Relaxed structures: Mg2Cd2S3Se

One point defect at a time was put into Mg2Cd2S3Se: S vacancy (next to 4 Cd and 2 Mg); Se vacancy; H interstitial. The perfect cell has 32 atoms. Its lattice was held, and the atoms relaxed.

Mg2Cd2S3Se (Cmmm), relaxed in r2SCAN+D3(BJ)-ATM:
{"group": "Cmmm", "cell": {"a": 7.612, "b": 10.793, "c": 3.805}, "sites": [["Cd", "4i", 0, 0.2473, 0], ["Mg", "4h", 0.2432, 0, 0.5], ["S", "2a", 0, 0, 0], ["S", "4f", 0.25, 0.25, 0.5], ["Se", "2b", 0, 0.5, 0]]}

A neutral S vacancy (next to 4 Cd and 2 Mg) in Mg2Cd2S3Se (Cmmm), 32-atom cell, relaxed in r2SCAN:
31
Lattice="-7.6434 0 0 -3.8217 -5.4205 7.6468 3.8217 5.4205 7.6468" pbc="T T T"
Mg -1.906 -0.08 1.907
Mg -5.906 0.205 1.907
Se -3.929 -0.037 3.782
S -0.083 -0.039 3.805
Cd -0.041 2.708 3.841
Cd -3.679 -2.755 3.895
Cd -3.813 2.721 3.866
S 1.854 2.697 5.626
S -5.771 -2.694 5.671
Mg -1.914 -0.073 5.725
Mg -5.844 0.046 5.72
S -1.967 -2.723 5.834
S -1.949 2.727 5.79
Cd -7.635 -2.699 7.594
Cd -3.862 -2.712 7.62
Cd 0.143 2.665 7.566
S -0.101 0.012 7.667
Se -3.872 0.094 7.651
Se -0.108 5.384 7.679
S 3.738 5.381 7.655
Cd -3.134 2.76 8.174
S -9.559 -2.721 9.554
S -5.757 -2.693 9.554
Mg -1.937 -0.24 9.554
Mg -5.834 0.048 9.554
S 1.753 2.685 9.554
Cd -3.134 2.76 10.933
S -0.101 0.012 11.44
Se -3.872 0.094 11.456
Mg -1.914 -0.073 13.382
Mg -5.844 0.046 13.387

A neutral S vacancy (next to 4 Cd and 2 Mg) in Mg2Cd2S3Se (Cmmm), 32-atom cell, relaxed in PBEsol:
31
Lattice="-7.592 0 0 -3.796 -5.3758 7.5882 3.796 5.3758 7.5882" pbc="T T T"
Mg -1.894 -0.074 1.892
Mg -5.874 0.181 1.892
S -0.084 -0.057 3.779
Se -3.91 -0.04 3.752
Cd -3.789 2.699 3.835
Cd -0.032 2.69 3.804
S -5.729 -2.678 5.64
S 1.832 2.675 5.575
Mg -1.909 -0.065 5.677
Mg -5.821 0.041 5.68
S -1.933 2.698 5.732
S -1.964 -2.701 5.797
Cd -7.585 -2.677 7.538
Cd 0.145 2.639 7.522
Cd -3.828 -2.686 7.569
S -0.103 0.011 7.61
Se -3.852 0.114 7.589
Se -0.114 5.335 7.62
S 3.712 5.319 7.594
Cd -3.096 2.742 8.106
S -9.478 -2.695 9.48
S -5.7 -2.68 9.48
Mg -1.929 -0.205 9.48
Mg -5.8 0.038 9.48
S 1.765 2.662 9.48
Cd -3.096 2.742 10.855
S -0.103 0.011 11.351
Se -3.852 0.114 11.372
Cd 0.145 2.639 11.439
Mg -1.909 -0.065 13.284
Mg -5.821 0.041 13.281

A neutral S vacancy (next to 4 Cd and 2 Mg) in Mg2Cd2S3Se (Cmmm), 32-atom cell, relaxed in r2SCAN+D3(BJ)-ATM:
31
Lattice="-7.6121 0 0 -3.806 -5.3964 7.6094 3.806 5.3964 7.6094" pbc="T T T"
Mg -1.899 -0.073 1.897
Mg -5.883 0.196 1.897
Se -3.916 -0.039 3.763
S -0.082 -0.041 3.789
Cd -3.799 2.71 3.845
Cd -0.035 2.695 3.825
S -5.748 -2.685 5.648
S 1.855 2.687 5.611
Mg -1.908 -0.072 5.693
Mg -5.823 0.047 5.696
S -1.951 -2.71 5.793
S -1.941 2.711 5.756
Cd 0.134 2.653 7.541
Cd -7.605 -2.687 7.559
Cd -3.841 -2.701 7.579
S -0.101 0.014 7.632
Se -3.858 0.094 7.612
Se -0.11 5.357 7.642
S 3.724 5.355 7.615
Cd -3.123 2.748 8.132
S -5.732 -2.685 9.507
S -1.909 -2.708 9.507
Mg -1.931 -0.228 9.507
Mg -5.81 0.043 9.507
S 1.765 2.675 9.507
Cd -3.123 2.748 10.882
S -0.101 0.014 11.382
Se -3.858 0.094 11.402
Cd 0.134 2.653 11.473
Mg -1.908 -0.072 13.32
Mg -5.823 0.047 13.318

A neutral Se vacancy in Mg2Cd2S3Se (Cmmm), 32-atom cell, relaxed in r2SCAN:
{"group": "Immm", "cell": {"a": 7.643, "b": 10.841, "c": 15.294}, "sites": [["Cd", "4g", 0, 0.2454, 0], ["Cd", "4h", 0, 0.3547, 0.5], ["Cd", "8l", 0, 0.2482, 0.2489], ["Mg", "8m", 0.228, 0, 0.1359], ["Mg", "8m", 0.2311, 0, 0.384], ["S", "2a", 0, 0, 0], ["S", "2c", 0, 0, 0.5], ["S", "4i", 0, 0, 0.2586], ["S", "16o", 0.2449, 0.2642, 0.3771], ["Se", "2d", 0, 0.5, 0], ["Se", "4j", 0, 0.5, 0.2427]]}

A neutral Se vacancy in Mg2Cd2S3Se (Cmmm), 32-atom cell, relaxed in PBEsol:
{"group": "Immm", "cell": {"a": 7.592, "b": 10.752, "c": 15.176}, "sites": [["Cd", "4g", 0, 0.2459, 0], ["Cd", "4h", 0, 0.3521, 0.5], ["Cd", "8l", 0, 0.2474, 0.2484], ["Mg", "8m", 0.2301, 0, 0.1343], ["Mg", "8m", 0.2311, 0, 0.3834], ["S", "2a", 0, 0, 0], ["S", "2c", 0, 0, 0.5], ["S", "4i", 0, 0, 0.2575], ["S", "16o", 0.2444, 0.2625, 0.3773], ["Se", "2d", 0, 0.5, 0], ["Se", "4j", 0, 0.5, 0.2434]]}

A neutral Se vacancy in Mg2Cd2S3Se (Cmmm), 32-atom cell, relaxed in r2SCAN+D3(BJ)-ATM:
{"group": "Immm", "cell": {"a": 7.612, "b": 10.793, "c": 15.219}, "sites": [["Cd", "4g", 0, 0.2457, 0], ["Cd", "4h", 0, 0.3545, 0.5], ["Cd", "8l", 0, 0.2479, 0.2486], ["Mg", "8m", 0.2287, 0, 0.1355], ["Mg", "8m", 0.2311, 0, 0.3838], ["S", "2a", 0, 0, 0], ["S", "2c", 0, 0, 0.5], ["S", "4i", 0, 0, 0.2582], ["S", "16o", 0.2444, 0.2635, 0.3773], ["Se", "2d", 0, 0.5, 0], ["Se", "4j", 0, 0.5, 0.243]]}

A neutral H interstitial in Mg2Cd2S3Se (Cmmm), 32-atom cell, relaxed in r2SCAN:
33
Lattice="-7.6434 0 0 -3.8217 -5.4205 7.6468 3.8217 5.4205 7.6468" pbc="T T T"
Mg -5.775 -0.071 1.91
Mg -1.834 -0.052 1.885
S -7.654 -0.056 3.8
Se -3.834 -0.117 3.83
Cd -3.785 2.63 3.811
Cd -0.054 2.631 3.833
S -5.606 -2.663 5.616
S -9.497 -2.771 5.722
Mg -1.842 -0.078 5.711
Mg -5.805 0.031 5.744
S -5.714 2.595 5.721
S -1.894 2.658 5.717
H -6.459 -3.436 6.362
S -7.626 -0.05 7.635
Se -3.783 -0.077 7.636
Cd -3.756 2.664 7.62
Cd 0.009 2.657 7.623
S -3.797 5.367 7.592
Cd -3.774 -2.808 7.655
Cd -7.841 -2.662 7.843
S -5.736 -2.772 9.51
Mg -5.736 -0.094 9.524
S -5.667 2.646 9.478
S -1.868 2.679 9.535
S -1.977 -2.805 9.639
Mg -1.848 0.01 9.558
Cd 0.165 2.57 11.335
S -7.605 -0.085 11.437
Cd -3.822 2.703 11.396
Se -3.762 -0.033 11.478
Mg -1.765 -0.329 13.321
Mg -5.75 -0.041 13.366
Se -3.743 -0.001 15.238

A neutral H interstitial in Mg2Cd2S3Se (Cmmm), 32-atom cell, relaxed in PBEsol:
33
Lattice="-7.592 0 0 -3.796 -5.3758 7.5882 3.796 5.3758 7.5882" pbc="T T T"
Mg -5.736 -0.064 1.885
Mg -1.817 -0.054 1.876
S -7.596 -0.053 3.773
Se -3.814 -0.124 3.801
Cd -3.764 2.606 3.784
Cd -0.056 2.614 3.812
S -5.571 -2.677 5.576
S -9.435 -2.745 5.678
Mg -1.825 -0.071 5.665
Mg -5.768 0.019 5.697
S -5.676 2.579 5.678
S -1.883 2.638 5.676
H -6.439 -3.467 6.338
S -3.765 5.323 7.539
Cd -3.757 -2.788 7.593
Se -3.761 -0.08 7.57
S -7.573 -0.041 7.574
Cd -3.734 2.643 7.56
Cd 0.013 2.646 7.563
Cd -7.792 -2.622 7.787
S -5.7 -2.753 9.442
S -5.625 2.629 9.403
Mg -5.696 -0.088 9.452
Mg -1.832 0 9.479
S -1.852 2.658 9.458
S -1.971 -2.77 9.571
Cd 0.164 2.543 11.246
S -7.544 -0.086 11.341
Cd -3.792 2.686 11.315
Se -3.738 -0.028 11.386
Mg -1.74 -0.296 13.209
Mg -5.713 -0.04 13.26
Se -3.71 0.016 15.114

A neutral H interstitial in Mg2Cd2S3Se (Cmmm), 32-atom cell, relaxed in r2SCAN+D3(BJ)-ATM:
33
Lattice="-7.6121 0 0 -3.806 -5.3964 7.6094 3.806 5.3964 7.6094" pbc="T T T"
Mg -5.75 -0.071 1.897
Mg -1.826 -0.052 1.877
S -7.619 -0.056 3.782
Se -3.818 -0.115 3.81
Cd -3.77 2.62 3.792
Cd -0.053 2.62 3.816
S -5.584 -2.664 5.589
S -9.459 -2.758 5.694
Mg -1.833 -0.075 5.683
Mg -5.778 0.029 5.713
S -5.69 2.587 5.693
S -1.886 2.646 5.69
H -6.442 -3.428 6.341
Cd -3.76 -2.796 7.616
Se -3.769 -0.077 7.596
S -7.593 -0.047 7.595
Cd 0.01 2.646 7.586
Cd -3.742 2.653 7.581
S -3.781 5.342 7.556
Cd -7.807 -2.648 7.803
S -5.643 2.636 9.432
S -5.711 -2.761 9.463
Mg -5.712 -0.091 9.478
Mg -1.84 0.004 9.51
S -1.861 2.665 9.489
S -1.97 -2.787 9.592
Cd 0.162 2.558 11.28
Cd -3.805 2.691 11.343
S -7.572 -0.086 11.38
Se -3.749 -0.033 11.421
Mg -1.758 -0.314 13.254
Mg -5.726 -0.042 13.299
Se -3.73 -0.002 15.164
